Relaxed structures: LaYCo2

One point defect at a time was put into LaYCo2: Co-on-Y antisite; Y-on-La antisite; Co interstitial. The perfect cell has 28 atoms. Its lattice was held, and the atoms relaxed.

LaYCo2 (Amm2), relaxed in PBEsol:
{"group": "Amm2", "cell": {"a": 3.858, "b": 3.985, "c": 10.466}, "sites": [["Co", "2a", 0, 0, 0.2894], ["Co", "2b", 0.5, 0, 0.408], ["La", "2a", 0, 0, 0.0005], ["Y", "2b", 0.5, 0, 0.7139]]}

A neutral Co-on-Y antisite in LaYCo2 (Amm2), 28-atom cell, spin-polarized, relaxed in PBEsol:
28
Lattice="3.8577 5.9782 5.233 3.8577 5.9782 -5.233 -3.8577 7.9709 0" pbc="T T T"
Y 2.08 8.034 -2.904
Y 1.937 11.873 -2.943
Y 1.921 16.026 -2.943
Co 3.754 5.977 -2.19
Co -0.063 9.793 -2.238
Co 3.858 9.964 -1.7
Co 1.929 13.949 -1.288
Co -1.993 9.848 -1.12
Co 1.808 5.869 -0.975
Co 5.92 9.931 -0.908
Co 1.796 9.996 -0.908
La 0 3.985 -0.218
La -0.029 7.905 -0.056
La 0.007 12.015 0.037
La 3.851 15.883 0.037
La 3.99 7.709 0.269
La 3.726 12.219 0.269
Y 1.912 9.96 2.178
Y 5.803 9.967 2.178
Y 1.778 5.916 2.329
Co 3.914 7.793 2.665
Co 3.802 12.134 2.665
Co 1.929 13.949 2.655
Co 0.103 7.972 3.043
Co 0.063 12.127 2.995
Co 1.993 12.072 4.113
Co 2.049 8.08 4.258
La 3.887 6.044 5.177

A neutral Co-on-Y antisite in LaYCo2 (Amm2), 28-atom cell, spin-polarized, relaxed in r2SCAN (doubtful):
28
Lattice="3.9021 6.2085 5.2874 3.9021 6.2085 -5.2874 -3.9021 8.2781 0" pbc="T T T"
Y 1.92 12.183 -2.987
Y 2.125 8.434 -2.889
Co 3.824 6.164 -2.354
Co -0.21 9.931 -2.239
Co 3.902 10.348 -1.471
Co 1.951 14.487 -1.478
Co 1.823 6.189 -1.333
Co 6.102 10.331 -0.907
Co -1.932 10.443 -0.902
Co 1.702 10.364 -0.907
La 0 4.139 -0.204
La 0.058 12.586 -0.008
La 3.845 16.387 -0.008
La -0.072 8.231 0.07
La -3.831 8.325 0.07
La 3.984 7.964 0.154
La 3.82 12.731 0.154
Y 5.857 10.269 2.16
Y 1.947 10.426 2.16
Y -1.92 10.581 2.3
Y 1.777 6.052 2.398
Co 1.951 14.487 2.458
Co 0.079 8.323 2.934
Co 4.142 7.863 3.035
Co 0.21 12.834 3.048
Co 3.662 12.832 3.035
Co 2.079 8.297 3.954
Co 1.932 12.322 4.386

A neutral Y-on-La antisite in LaYCo2 (Amm2), 28-atom cell, relaxed in PBEsol:
28
Lattice="3.8577 5.9782 5.233 3.8577 5.9782 -5.233 -3.8577 7.9709 0" pbc="T T T"
Y 1.946 4.007 -3.01
Y 1.941 7.942 -3.02
Y 1.916 11.985 -3.02
Co 3.858 5.978 -2.287
Co 0.007 5.963 -2.166
Co 0.008 9.964 -2.22
Co 3.85 9.963 -2.22
Co 3.851 13.965 -2.166
Co 1.966 5.98 -0.966
Co -1.911 9.958 -0.963
Co 1.929 9.964 -0.985
Co 5.768 9.97 -0.963
Co 1.892 13.948 -0.966
La 0.012 3.97 0.015
La -0.012 7.977 -0.002
La 3.851 7.969 -0.009
La 0.007 11.959 -0.009
La 3.87 11.951 -0.002
La 3.845 15.957 0.015
Y -1.946 9.942 2.223
Y 1.943 5.985 2.258
Y 1.929 9.964 2.256
Y 1.915 13.943 2.258
Co 3.866 7.953 3.102
Co -0.008 11.975 3.102
Co 1.931 7.959 4.279
Co 1.927 11.969 4.279
Y 3.858 5.978 5.2

A neutral Y-on-La antisite in LaYCo2 (Amm2), 28-atom cell, relaxed in r2SCAN:
28
Lattice="3.9021 6.2085 5.2874 3.9021 6.2085 -5.2874 -3.9021 8.2781 0" pbc="T T T"
Y 1.972 4.16 -3.022
Y 1.969 8.245 -3.041
Y 1.933 12.45 -3.041
Y 1.931 16.535 -3.022
Co 3.902 6.209 -2.298
Co 3.9 10.34 -2.199
Co 0.002 10.355 -2.199
Co -0.001 6.188 -2.105
Co 3.903 14.507 -2.105
Co 1.996 6.208 -1.086
Co -1.931 10.331 -1.055
Co 1.951 10.348 -1.108
Co 5.833 10.364 -1.055
Co 1.907 14.487 -1.086
La 0.022 4.118 0.031
La -0.017 8.296 0.009
La 3.887 8.27 -0.006
La 0.015 12.425 -0.006
La 3.919 12.399 0.009
La 3.88 16.577 0.031
Y 1.968 6.216 2.313
Y 1.951 10.348 2.323
Y 1.934 14.479 2.313
Co 3.91 8.247 3.203
Co -0.007 12.448 3.203
Co 1.959 8.256 4.254
Co 1.944 12.439 4.254
Y 3.902 6.209 5.26

A neutral Co interstitial in LaYCo2 (Amm2), 28-atom cell, spin-polarized, relaxed in PBEsol:
29
Lattice="3.8577 5.9782 5.233 3.8577 5.9782 -5.233 -3.8577 7.9709 0" pbc="T T T"
Y 1.948 7.999 -2.994
Y 1.92 11.895 -2.961
Y 1.957 16.006 -2.939
Co 3.726 5.962 -2.379
Co 0 9.964 -2.258
Co 3.866 9.954 -2.067
Co 3.805 13.955 -2.1
Co 1.753 13.992 -1.066
Co 1.854 9.874 -0.897
Co 5.824 10.018 -0.899
Co -1.854 10.053 -0.897
Co 1.929 5.978 -0.83
La 0.025 4.052 0.016
La 0.101 7.919 0.007
La 3.832 7.904 0.016
La -3.411 7.986 0.046
La 3.411 11.941 0.046
La -0.101 12.008 0.007
La 3.858 15.942 0.013
Co 5.787 11.956 0.435
Y 5.767 9.935 2.239
Y 1.901 9.9 2.294
Y 1.938 14.01 2.272
Y 1.929 5.978 2.432
Co 3.989 11.973 2.854
Co 0.053 11.95 3.133
Co 3.849 7.98 3.166
Co 2.105 11.914 4.167
Co 1.892 7.917 4.334

A neutral Co interstitial in LaYCo2 (Amm2), 28-atom cell, spin-polarized, relaxed in r2SCAN (doubtful):
29
Lattice="3.9021 6.2085 5.2874 3.9021 6.2085 -5.2874 -3.9021 8.2781 0" pbc="T T T"
Y 1.937 4.185 -3.007
Y 1.965 8.232 -3.007
Y 1.969 12.357 -2.994
Y 1.99 16.63 -2.936
Co 0 10.348 -2.292
Co 0.146 6.221 -2.159
Co 3.756 6.196 -2.159
Co 3.934 10.288 -2.069
Co 3.864 14.516 -2.135
Co 1.845 14.506 -1.159
Co 1.9 10.262 -1.1
Co -1.9 10.433 -1.1
Co 5.896 10.489 -0.986
Co 1.951 6.209 -0.85
La 0.074 8.283 0.035
La -0.074 12.412 0.036
La 3.902 16.556 0.03
La -0.013 4.159 0.069
La -3.444 8.292 0.099
La 3.915 8.258 0.069
La 3.444 12.403 0.099
Co 5.853 12.417 0.337
Y 1.933 14.547 2.294
Y 1.951 6.209 2.402
Y 1.912 10.274 2.352
Co 3.871 8.337 3.218
Co 0.038 12.388 3.153
Co 2.058 12.397 4.128
Co 1.909 8.137 4.301
